Relaxed structures: HfZrVN3

In HfZrVN3, every V atom was replaced by Ti, Cr, Ta or W. Each began in the structure of HfZrVN3, and the atoms and the lattice relaxed within its symmetry.

HfZrWN3 (P3m1), unstable to distortion according to a learned potential, relaxed in PBEsol (VASP):
{"group": "P3m1", "cell": {"a": 3.148, "c": 7.668}, "sites": [["Hf", "1c", "2/3", "1/3", 0.1603], ["N", "1a", 0, 0, 0.326], ["N", "1b", "1/3", "2/3", 0.9941], ["N", "1c", "2/3", "1/3", 0.6812], ["W", "1a", 0, 0, 0.8341], ["Zr", "1b", "1/3", "2/3", 0.5042]]}

HfZrTiN3 (P3m1), held on the lattice of HfZrVN3, relaxed in PBEsol (VASP):
{"group": "P3m1", "cell": {"a": 3.125, "c": 7.484}, "sites": [["Hf", "1c", "2/3", "1/3", 0.1578], ["N", "1a", 0, 0, 0.3269], ["N", "1b", "1/3", "2/3", 0.991], ["N", "1c", "2/3", "1/3", 0.683], ["Ti", "1a", 0, 0, 0.8321], ["Zr", "1b", "1/3", "2/3", 0.5091]]}
